Relaxed structures: WB

The amount of P in WB was varied, by putting it in place of one B atom in cells of 32, 16 and 8 atoms. In each cell the atoms and the lattice relaxed.

WB (I41/amd), relaxed in revPBE (Quantum ESPRESSO):
{"group": "I4_1/amd", "origin": 2, "cell": {"a": 3.147, "c": 17.014}, "sites": [["B", "8e", 0, 0.25, 0.031], ["W", "8e", 0, 0.25, 0.1782]]}

P substituting for B in WB (I41/amd), 6.25% P, relaxed in PBE (VASP):
32
Lattice="-6.3786 -0.0002 0.0019 0.0002 6.3164 -0.0004 1.5973 1.5797 -8.5172" pbc="T T T"
W -4.782 3.157 -7.608
W -1.592 3.157 -7.555
W -4.781 6.318 -7.557
W -1.594 6.317 -7.582
B -3.197 1.579 -6.906
B 0.011 1.578 -6.922
B -3.198 4.738 -6.915
B 0.011 4.739 -6.92
B -3.193 3.154 -5.853
B 0.009 3.164 -5.85
B -3.188 6.322 -5.843
B 0.004 6.313 -5.838
W -4.801 1.596 -5.154
W -1.574 1.583 -5.166
W -4.786 4.721 -5.163
W -1.589 4.733 -5.175
W -3.176 3.141 -3.392
W -3.179 6.336 -3.395
W -0.011 3.161 -3.336
W -0.008 6.314 -3.341
B -4.799 1.579 -2.678
B -1.578 1.577 -2.665
B -4.69 4.736 -2.744
B -1.685 4.739 -2.733
B -3.187 1.579 -1.711
B 0 1.58 -1.559
B -3.189 4.738 -1.637
P 0.002 4.738 -1.45
W -4.661 3.102 -0.904
W -1.717 3.104 -0.898
W -4.662 6.373 -0.905
W -1.716 6.37 -0.899

P substituting for B in WB (I41/amd), 12.5% P, relaxed in PBE (VASP):
16
Lattice="-3.2194 3.1887 0 -3.2182 -3.1875 0 1.6091 1.5937 8.5251" pbc="T T T"
W -3.219 -1.593 0.942
W -3.219 1.595 1.004
B -4.828 0.001 1.615
B -1.609 0 1.601
B -4.827 1.585 2.68
B -1.611 1.605 2.68
W -3.202 -0.018 3.349
W -0.017 0.019 3.349
W -4.812 1.57 5.143
W -1.627 1.619 5.143
B -3.11 -0.011 5.769
B -0.109 0.012 5.769
B -1.609 0 6.893
P -1.61 3.188 6.999
W -3.219 1.595 7.635
W 0 1.594 7.629

P substituting for B in WB (I41/amd), 25% P, relaxed in PBE (VASP):
8
Lattice="0 -3.062 0 -3.1471 0 0 1.5735 -1.531 -9.8388" pbc="T T T"
W -1.574 -3.062 -8.539
B 0 -1.531 -7.825
B 0 -3.062 -6.788
W -1.574 -1.531 -6.065
W 0 -3.062 -3.915
B -1.574 -1.531 -3.889
P 0 -1.531 -1.751
W -1.574 -3.062 -0.583

P substituting for B in WB (I41/amd), 25% P, relaxed in revPBE (Quantum ESPRESSO):
8
Lattice="0 -3.0663 0 -3.1505 0 0 1.5752 -1.5332 -9.8554" pbc="T T T"
W -1.575 -3.066 -8.553
B 0 -1.533 -7.835
B 0 -3.066 -6.801
W -1.575 -1.533 -6.077
W 0 -3.066 -3.926
B -1.575 -1.533 -3.898
P 0 -1.533 -1.752
W -1.575 -3.066 -0.58

P substituting for B in WB (I41/amd), 25% P, relaxed in r2SCAN+rVV10 (VASP):
8
Lattice="0 -3.0783 0 -3.1348 0 0 1.5674 -1.5391 -9.6401" pbc="T T T"
W -1.567 -3.078 -8.411
B 0 -1.539 -7.702
B 0 -3.078 -6.673
W -1.567 -1.539 -5.966
B -1.567 -1.539 -3.854
W 0 -3.078 -3.665
P 0 -1.539 -1.678
W -1.567 -3.078 -0.611
